Relaxed structures: MnZnTe2

Biaxial strain was applied to MnZnTe2 in the (001) plane. Positive strain is tensile. The atoms and the rest of the lattice relaxed, so that the only stress is the imposed one.

MnZnTe2 (P-4m2), -1.5% biaxial strain in the (001) plane, spin-polarized, relaxed in PBEsol (VASP):
{"group": "P-4m2", "cell": {"a": 4.22, "c": 6.307}, "sites": [["Mn", "1a", 0, 0, 0], ["Te", "2g", 0, 0.5, 0.7467], ["Zn", "1c", 0.5, 0.5, 0.5]]}

MnZnTe2 (P-4m2), -0.75% biaxial strain in the (001) plane, spin-polarized, relaxed in PBEsol (VASP):
{"group": "P-4m2", "cell": {"a": 4.253, "c": 6.25}, "sites": [["Mn", "1a", 0, 0, 0], ["Te", "2g", 0, 0.5, 0.747], ["Zn", "1c", 0.5, 0.5, 0.5]]}

MnZnTe2 (P-4m2), +0.75% biaxial strain in the (001) plane, spin-polarized, relaxed in PBEsol (VASP):
{"group": "P-4m2", "cell": {"a": 4.317, "c": 6.134}, "sites": [["Mn", "1a", 0, 0, 0], ["Te", "2g", 0, 0.5, 0.7475], ["Zn", "1c", 0.5, 0.5, 0.5]]}

MnZnTe2 (P-4m2), +1.5% biaxial strain in the (001) plane, spin-polarized, relaxed in PBEsol (VASP):
{"group": "P-4m2", "cell": {"a": 4.349, "c": 6.075}, "sites": [["Mn", "1a", 0, 0, 0], ["Te", "2g", 0, 0.5, 0.7478], ["Zn", "1c", 0.5, 0.5, 0.5]]}

MnZnTe2 (P-4m2), +1.5% biaxial strain in the (001) plane, other dimensions held, spin-polarized, relaxed in PBEsol (VASP):
{"group": "P-4m2", "cell": {"a": 4.349, "c": 6.192}, "sites": [["Mn", "1a", 0, 0, 0], ["Te", "2g", 0, 0.5, 0.7472], ["Zn", "1c", 0.5, 0.5, 0.5]]}
